Relaxed structures from a DFT study of Er on In's site in In2O3 (Ia-3); C2-symmetric In site, neutral

They can include metastable forms, forms that only their symmetry keeps from distorting, and reference structures, such as a clean host or a free molecule. Many lattices were held, and may come from another functional.

A supercell with the defect (1 Er, 31 In and 48 O atoms), relaxed in r2SCAN:
80
Lattice="0 0 -10.1756 0 10.1756 0 10.1756 0 0" pbc="T T T"
In 7.629 2.197 -10.173
O 3.679 1.349 -9.215
O 6.518 3.742 -9.204
O 1.426 6.423 -9.208
O 8.722 8.828 -9.205
O 4.123 8.701 -8.863
O 9.199 1.423 -8.831
O 0.973 3.653 -8.829
O 8.835 6.052 -8.754
O 6.069 6.501 -8.833
O 1.306 9.189 -8.768
O 6.421 0.967 -8.747
O 3.745 4.117 -8.748
In 5.097 2.556 -7.97
In 10.16 7.626 -7.981
Er 2.885 0 -7.632
In 7.967 0 -7.632
In 2.2 5.088 -7.632
In 7.294 5.088 -7.632
In 10.16 2.55 -7.282
In 5.096 7.619 -7.294
O 1.307 0.988 -6.495
O 8.835 4.123 -6.51
O 3.745 6.059 -6.515
O 6.421 9.208 -6.516
O 4.124 1.475 -6.401
O 6.068 3.675 -6.431
O 0.974 6.522 -6.435
O 9.199 8.753 -6.433
O 8.723 1.348 -6.058
O 1.427 3.753 -6.055
O 6.518 6.434 -6.059
O 3.679 8.827 -6.049
In 5.093 0.012 -5.079
In 10.156 0.014 -5.079
In 2.535 2.217 -5.071
In 7.629 2.895 -5.082
In 0.003 5.095 -5.088
In 5.089 5.09 -5.087
In 2.55 7.29 -5.084
In 7.629 7.979 -5.09
O 6.515 1.35 -4.107
O 3.662 3.752 -4.108
O 8.748 6.435 -4.119
O 1.422 8.838 -4.127
O 3.74 0.975 -3.656
O 0.968 1.43 -3.733
O 9.207 3.665 -3.742
O 6.431 4.12 -3.659
O 1.346 6.062 -3.661
O 4.119 6.515 -3.746
O 6.059 8.752 -3.745
O 8.828 9.207 -3.66
In 5.088 2.546 -2.883
In 10.174 7.632 -2.896
In 2.197 0 -2.544
In 7.285 0 -2.544
In 2.888 5.088 -2.544
In 7.979 5.088 -2.544
In 10.174 2.544 -2.193
In 5.088 7.63 -2.204
O 8.828 0.969 -1.428
O 1.346 4.113 -1.426
O 6.432 6.055 -1.429
O 0.967 8.746 -1.355
O 3.74 9.2 -1.433
O 6.06 1.423 -1.343
O 4.119 3.661 -1.342
O 9.208 6.511 -1.346
O 1.423 1.338 -0.96
O 8.748 3.741 -0.969
O 3.663 6.424 -0.98
O 6.515 8.826 -0.98
In 2.55 2.886 -0.004
In 0.002 5.081 0
In 5.089 5.086 -0.001
In 7.629 7.28 -0.006
In 2.535 7.958 -0.017
In 5.093 10.163 -0.009
In 10.156 10.162 -0.009

A supercell with the defect (1 Er, 63 In and 96 O atoms), relaxed in r2SCAN:
160
Lattice="-10.1756 -10.1756 0 -10.1756 0 -10.1756 0 -10.1756 -10.1756" pbc="T T T"
O -11.628 -11.521 -19.381
O -14.296 -13.839 -19.007
O -16.606 -16.236 -18.925
In -13.06 -15.259 -17.806
In -12.384 -10.176 -17.807
In -15.266 -12.719 -17.464
In -10.191 -7.627 -17.458
O -16.608 -14.294 -16.69
O -13.925 -11.147 -16.689
O -8.868 -9.19 -16.67
O -16.225 -18.877 -16.576
O -14.28 -16.678 -16.606
O -11.149 -11.599 -16.608
O -18.927 -16.601 -16.23
O -13.837 -13.916 -16.235
O -11.628 -8.83 -16.234
In -15.256 -20.338 -15.254
In -12.715 -17.459 -15.261
In -15.262 -15.26 -15.262
In -17.809 -13.063 -15.265
In -12.72 -12.374 -15.265
In -10.194 -10.163 -15.253
In -7.639 -7.96 -15.246
O -13.831 -19.002 -14.287
O -16.688 -16.599 -14.284
O -11.6 -13.917 -14.294
O -8.751 -11.515 -14.297
O -13.843 -8.831 -14.289
O -11.142 -16.687 -13.919
O -16.235 -13.834 -13.923
O -14.292 -11.601 -13.921
O -9.207 -8.746 -13.908
O -11.149 -6.514 -13.918
O -13.917 -16.232 -13.836
O -19.008 -14.291 -13.837
O -8.829 -14.29 -13.838
O -11.522 -11.146 -13.835
O -6.433 -9.201 -13.831
In -15.261 -17.804 -13.06
In -10.174 -12.719 -13.065
In -17.465 -15.263 -12.72
In -12.372 -15.263 -12.72
In -13.065 -10.175 -12.721
In -7.978 -10.175 -12.717
In -2.889 -10.177 -12.718
In -12.378 -5.088 -12.72
In -10.174 -17.808 -12.374
In -15.261 -12.723 -12.38
In -5.091 -12.718 -12.377
In -10.179 -7.63 -12.37
O -11.522 -19.381 -11.605
O -8.829 -16.237 -11.602
O -13.918 -14.295 -11.603
O -16.609 -11.15 -11.608
O -6.435 -11.147 -11.601
O -11.522 -9.206 -11.6
O -8.833 -6.06 -11.603
O -11.142 -13.84 -11.521
O -19.382 -11.605 -11.531
O -9.206 -11.602 -11.52
O -14.293 -8.751 -11.52
O -4.117 -8.75 -11.518
O -6.059 -6.518 -11.516
O -11.149 -3.662 -11.521
O -16.688 -13.928 -11.155
O -13.831 -11.525 -11.153
O -3.668 -11.52 -11.15
O -11.6 -16.61 -11.145
O -6.516 -13.92 -11.147
O -8.752 -8.832 -11.141
O -11.605 -6.432 -11.146
In -7.625 -17.465 -10.181
In -10.172 -15.268 -10.174
In -5.089 -15.263 -10.175
In -12.715 -13.068 -10.178
In -17.815 -12.391 -10.193
In -7.633 -12.377 -10.175
In -15.256 -10.188 -10.185
In -10.177 -10.177 -10.174
In -5.091 -10.175 -10.176
In -12.722 -7.977 -10.175
In -2.545 -7.977 -10.174
In -7.633 -7.289 -10.174
In -10.177 -5.09 -10.178
In -5.086 -5.091 -10.177
In -12.728 -2.89 -10.18
O -8.748 -13.922 -9.204
O -11.603 -11.522 -9.204
O -16.67 -8.827 -9.216
O -6.517 -8.832 -9.203
O -13.834 -6.43 -9.205
O -3.661 -6.435 -9.204
O -8.752 -3.75 -9.209
O -16.225 -11.65 -8.863
O -9.201 -16.697 -8.828
O -14.281 -13.849 -8.833
O -6.061 -11.603 -8.832
O -3.75 -9.205 -8.75
O -0.974 -8.753 -8.831
O -11.15 -8.75 -8.831
O -9.206 -6.515 -8.832
O -11.522 -4.119 -8.754
O -8.867 -0.986 -8.769
O -11.514 -14.297 -8.749
O -8.834 -11.148 -8.748
O -13.925 -9.209 -8.747
O -6.432 -6.058 -8.749
In -10.176 -12.721 -7.975
In -15.253 -7.619 -7.97
In -5.09 -7.632 -7.975
In -10.191 -2.548 -7.982
In -7.976 -15.266 -7.63
Er -17.464 -10.176 -7.632
In -12.377 -10.176 -7.632
In -7.29 -10.176 -7.632
In -7.976 -5.086 -7.633
In -2.885 -5.092 -7.634
In -10.176 -7.63 -7.289
In -5.077 -2.557 -7.293
O -13.925 -11.142 -6.517
O -8.834 -9.203 -6.515
O -11.514 -6.055 -6.514
O -1.347 -6.056 -6.51
O -6.431 -4.116 -6.514
O -9.206 -13.836 -6.431
O -11.15 -11.602 -6.432
O -6.061 -8.749 -6.431
O -4.12 -6.512 -6.432
O -9.202 -3.654 -6.435
O -6.517 -11.519 -6.06
O -11.604 -8.83 -6.059
O -8.747 -6.429 -6.06
O -3.659 -3.745 -6.058
O -6.494 -1.349 -6.047
In -12.722 -12.374 -5.089
In -10.178 -10.174 -5.089
In -5.091 -10.176 -5.088
In -7.633 -7.974 -5.089
In -2.552 -7.285 -5.084
In -10.172 -5.083 -5.09
In -5.089 -5.089 -5.088
In -0.002 -5.085 -5.086
In -7.626 -2.887 -5.083
O -8.752 -11.519 -4.122
O -6.515 -6.432 -4.117
O -1.43 -3.744 -4.118
O -11.522 -11.146 -3.663
O -6.435 -9.204 -3.662
O -9.207 -8.748 -3.744
O -3.747 -6.058 -3.66
O -6.057 -3.664 -3.742
O -4.117 -1.424 -3.744
In -10.179 -12.721 -2.893
In -5.091 -7.633 -2.887
In -7.978 -10.176 -2.546
In -7.287 -5.088 -2.544
O -3.747 -4.118 -1.428
O -6.057 -6.512 -1.346
O -8.751 -8.836 -0.966
In -0.019 -0.013 -0.01

A supercell with the defect (1 Er, 31 In and 48 O atoms), relaxed in HSE06:
80
Lattice="0 0 -10.1514 0 10.1514 0 10.1514 0 0" pbc="T T T"
In 7.61 2.191 -10.149
O 3.673 1.348 -9.194
O 6.501 3.732 -9.181
O 1.421 6.407 -9.185
O 8.702 8.806 -9.182
O 9.175 1.418 -8.809
O 0.972 3.645 -8.807
O 6.055 6.484 -8.811
O 4.113 8.681 -8.842
O 6.406 0.966 -8.728
O 3.735 4.106 -8.729
O 8.813 6.04 -8.734
O 1.301 9.163 -8.75
In 5.084 2.551 -7.953
In 10.136 7.607 -7.963
Er 2.881 0 -7.614
In 7.949 0 -7.614
In 2.193 5.076 -7.614
In 7.275 5.076 -7.613
In 10.136 2.544 -7.264
In 5.084 7.601 -7.275
O 1.302 0.989 -6.477
O 8.813 4.112 -6.494
O 3.735 6.045 -6.498
O 6.406 9.185 -6.499
O 4.113 1.47 -6.386
O 6.055 3.667 -6.416
O 0.972 6.506 -6.42
O 9.174 8.733 -6.419
O 8.702 1.345 -6.045
O 1.422 3.744 -6.042
O 6.501 6.419 -6.046
O 3.673 8.804 -6.033
In 5.08 0.012 -5.066
In 10.131 0.014 -5.067
In 2.529 2.211 -5.059
In 7.61 2.889 -5.07
In 0.002 5.082 -5.076
In 5.076 5.078 -5.075
In 2.543 7.271 -5.072
In 7.61 7.961 -5.078
O 6.498 1.347 -4.096
O 3.654 3.742 -4.097
O 8.729 6.421 -4.108
O 1.417 8.816 -4.115
O 0.966 1.426 -3.723
O 9.183 3.658 -3.732
O 6.416 4.109 -3.651
O 1.343 6.049 -3.654
O 4.107 6.498 -3.736
O 6.047 8.732 -3.735
O 8.806 9.183 -3.653
O 3.73 0.975 -3.648
In 5.075 2.54 -2.877
In 10.15 7.613 -2.889
In 2.189 0 -2.538
In 7.267 0 -2.538
In 2.881 5.076 -2.538
In 7.96 5.076 -2.538
In 10.149 2.538 -2.187
In 5.075 7.612 -2.198
O 8.806 0.968 -1.423
O 1.343 4.102 -1.422
O 6.417 6.043 -1.424
O 0.966 8.725 -1.353
O 3.73 9.177 -1.428
O 6.047 1.419 -1.34
O 4.107 3.653 -1.34
O 9.183 6.494 -1.344
O 1.418 1.336 -0.96
O 8.729 3.731 -0.968
O 3.655 6.409 -0.98
O 6.497 8.804 -0.979
In 2.543 2.881 -0.004
In 0.002 5.069 0
In 5.076 5.073 -0.001
In 7.61 7.262 -0.006
In 2.529 7.94 -0.017
In 5.08 10.14 -0.01
In 10.131 10.138 -0.009

A supercell with the defect (1 Er, 31 In and 48 O atoms), relaxed in PBEsol:
80
Lattice="0 0 -10.1698 0 10.1698 0 10.1698 0 0" pbc="T T T"
In 7.624 2.194 -10.167
O 3.675 1.346 -9.206
O 6.512 3.739 -9.198
O 1.424 6.421 -9.201
O 8.718 8.823 -9.199
O 4.118 8.699 -8.856
O 9.192 1.42 -8.825
O 0.973 3.652 -8.823
O 8.829 6.05 -8.751
O 6.066 6.495 -8.827
O 1.306 9.186 -8.761
O 6.416 0.968 -8.743
O 3.742 4.113 -8.745
In 5.093 2.555 -7.967
In 10.155 7.623 -7.979
Er 2.888 0 -7.628
In 7.963 0 -7.627
In 2.196 5.085 -7.627
In 7.288 5.085 -7.627
In 10.155 2.547 -7.276
In 5.093 7.615 -7.289
O 1.307 0.984 -6.493
O 8.829 4.119 -6.504
O 3.743 6.057 -6.51
O 6.416 9.202 -6.511
O 4.119 1.471 -6.399
O 6.065 3.674 -6.427
O 0.974 6.517 -6.432
O 9.192 8.75 -6.43
O 8.719 1.347 -6.056
O 1.424 3.749 -6.053
O 6.512 6.43 -6.056
O 3.675 8.825 -6.05
In 5.089 0.013 -5.077
In 10.15 0.015 -5.077
In 2.534 2.213 -5.069
In 7.624 2.895 -5.079
In 0.002 5.092 -5.085
In 5.086 5.087 -5.084
In 2.548 7.285 -5.082
In 7.624 7.977 -5.087
O 6.51 1.349 -4.104
O 3.662 3.75 -4.105
O 8.744 6.432 -4.116
O 1.419 8.833 -4.124
O 3.737 0.975 -3.657
O 0.968 1.428 -3.731
O 9.201 3.665 -3.739
O 6.427 4.117 -3.658
O 1.346 6.06 -3.661
O 4.115 6.51 -3.744
O 6.056 8.748 -3.743
O 8.822 9.2 -3.66
In 5.085 2.544 -2.883
In 10.168 7.627 -2.896
In 2.193 0 -2.542
In 7.279 0 -2.542
In 2.887 5.085 -2.543
In 7.976 5.085 -2.543
In 10.168 2.542 -2.19
In 5.084 7.626 -2.201
O 8.823 0.969 -1.425
O 1.346 4.11 -1.423
O 6.428 6.053 -1.427
O 0.968 8.742 -1.354
O 3.737 9.194 -1.429
O 6.056 1.42 -1.342
O 4.114 3.66 -1.341
O 9.202 6.506 -1.346
O 1.42 1.337 -0.961
O 8.745 3.738 -0.97
O 3.662 6.421 -0.98
O 6.509 8.82 -0.98
In 2.548 2.886 -0.003
In 0.002 5.078 0
In 5.086 5.082 -0.001
In 7.624 7.274 -0.006
In 2.533 7.957 -0.016
In 5.089 10.157 -0.008
In 10.15 10.155 -0.008
